Computed properties of Au5SnSb (P4/mmm)

This crystal was derived from Pt5SnSb (P4/mmm) by replacing Pt by Au.

Structure relaxed by r2SCAN in the program VASP. Also run on that structure: the hybrid HSE06 (VASP). Relaxed separately: PBEsol (VASP).

Computing times, on virtual CPUs of a shared AMD EPYC server
Method | k-points | One run
r2SCAN (VASP) | 9×9×5 | not given
r2SCAN (GPAW) | 9×9×5 | 2.7 min on 8 CPUs
PBEsol (VASP) | 9×9×5 | not given
SCAN (VASP) | 9×9×5 | not given
HSE06 (VASP) | 8×8×4 | not given
One run is the wall time to compute the 7-atom cell from scratch, at fixed geometry with those k-points, plus any analysis of its bands, orbitals and charges, which differs between methods. HSE06 (VASP) takes its exact exchange from every second k-point along each axis.

A machine-learned potential finds that this structure, once disturbed, distorts and gains at least 6 meV per atom. HSE06 tends to make a metal's bands too wide and its moments too large, so a GGA is often nearer to measurement. The density of states is a broadened average over interpolated bands, and can be 20% or more from the value at the Fermi level itself.

Property | Method and value
Formation energy (eV/atom) | r2SCAN gives 0.052, PBEsol gives 0.007
Volume per atom (Å³) | r2SCAN gives 20.66, PBEsol gives 20.08
Density of states at E_F (states/eV per atom) | r2SCAN gives 0.40, HSE06 gives 0.27, PBEsol gives 0.41

It has no band gap in r2SCAN. It has none in HSE06 either. OptPBE-vdW in the program VASP has no result, as it relaxes the crystal to another structure.

At 0 K, the machine-learned potential SevenNet-0 finds a vibration that is very soft or unstable. In r2SCAN it is unstable against its elements.

The crystal is tetragonal (P4/mmm). Its primitive cell in JSON:
{"lattice_angstrom": [[4.1707, 0.0, 0.0], [0.0, 4.1707, 0.0], [0.0, 0.0, 8.3134]], "species": ["Sn", "Sb", "Au", "Au", "Au", "Au", "Au"], "fractional": [[0.5, 0.5, 0.0], [0.0, 0.0, 0.5], [0.0, 0.0, 0.0], [0.0, 0.5, 0.2628], [0.0, 0.5, 0.7372], [0.5, 0.0, 0.2628], [0.5, 0.0, 0.7372]]}